Au2TlInS4 (P2221)

This crystal was derived from AgInS2 (I-42d) by making a 2 + 2 superlattice of In and Sc (001) planes, then replacing Ag by Au, then replacing Sc by Tl.

How was it computed?
We optimised the atoms and lattice with plane-wave PBEsol in VASP, keeping the symmetry. We then ran MGGAC (VASP) on the result. For comparison we relaxed it with the machine-learned potential PET-MAD-S 1.6.

Computing times, on virtual CPUs of a shared Intel Xeon server
Method | k-points | One run
PBEsol (VASP) | 6×6×3 | not given
r2SCAN (GPAW) | 6×6×3 | 4.5 min on 8 CPUs
MGGAC (VASP) | 6×6×3 | not given
PET-MAD-S 1.6 | n/a | under 1 s on 1 CPU
One run is the wall time to compute the 16-atom cell from scratch, at fixed geometry with those k-points, plus any analysis of its bands, orbitals and charges, which differs between methods.

Spin-orbit coupling is left out of the properties listed below, though the crystal holds Tl. The formation energy's elemental references include the S8 molecule. MGGAC is a meta-GGA whose exchange comes from a model hole and depends on the kinetic energy density alone. The density of states is a broadened average over interpolated bands, and can be 20% or more from the value at the Fermi level itself.

Where are the atoms?
The crystal is orthorhombic (P2221). Its primitive cell in fractional coordinates:
a, b, c = 5.774, 5.679, 11.765 Å; α, β, γ = 90°, 90°, 90°
S 0.8042 0.75 0.625
S 0.2239 0.25 0.125
S 0.7019 0.2342 0.8814
S 0.2981 0.7342 0.3686
S 0.1958 0.25 0.625
S 0.7761 0.75 0.125
S 0.2981 0.7658 0.8814
S 0.7019 0.2658 0.3686
Au 0.5 0 0.6637
Au 0 0.5 0.2917
Au 0 0 0.9583
Au 0.5 0.5 0.5863
Tl 0 0.5 0.7916
Tl 0 0 0.4584
In 0.5 0 0.2298
In 0.5 0.5 0.0202

What does the calculation predict?
Property | PBEsol | PET-MAD-S 1.6 | MGGAC
Band gap (eV) | 0.00 | n/a | 0.25
Formation energy (eV/atom) | −0.155 | −0.276 | n/a
Volume per atom (Å³) | 24.11 | 25.45 | n/a
Density of states within 0.4 eV of E_F (states/eV per atom) | 0.21 | n/a | n/a

It has no band gap in PBEsol, and the states at the Fermi level are mainly S p and Au d.

What is known of its stability?
At 0 K, PET-MAD-S 1.6 finds a vibration that is very soft or unstable.